Relaxed structures: Si3N4

In Si3N4, one Si atom in 12 was replaced by B, V or Sb. All runs used one cell of 28 atoms, in which the atoms and the lattice relaxed.

V substituting for Si in Si3N4 (P63/m), 1 in 12, spin-polarized, relaxed in PBEsol (VASP):
28
Lattice="0 0 -5.8736 3.8572 -6.6533 0 -7.6661 0.0277 0" pbc="T T T"
Si -1.596 -5.078 -5.155
N -1.362 -1.961 -5.154
N -5.247 -0.141 -5.228
Si 1.39 -5.485 -5.142
N -4.85 -4.447 -5.138
N 0.011 -4.426 -5.145
Si 0.218 -2.7 -5.145
N 1.404 -6.447 -3.671
N -2.435 -4.693 -3.671
Si -4.025 -3.97 -3.671
N -3.733 -2.264 -3.671
N 0.98 -2.219 -3.671
Si -2.174 -1.526 -3.671
V -5.167 -1.102 -3.671
Si 1.39 -5.485 -2.2
Si -1.596 -5.078 -2.187
N -4.85 -4.447 -2.204
N 0.011 -4.426 -2.197
Si 0.218 -2.7 -2.197
N -1.362 -1.961 -2.188
N -5.247 -0.141 -2.114
N 1.424 -6.439 -0.734
N -2.442 -4.59 -0.734
Si -4.05 -3.927 -0.734
N -3.831 -2.201 -0.734
N 1.044 -2.22 -0.734
Si -2.227 -1.521 -0.734
Si -5.219 -1.162 -0.734
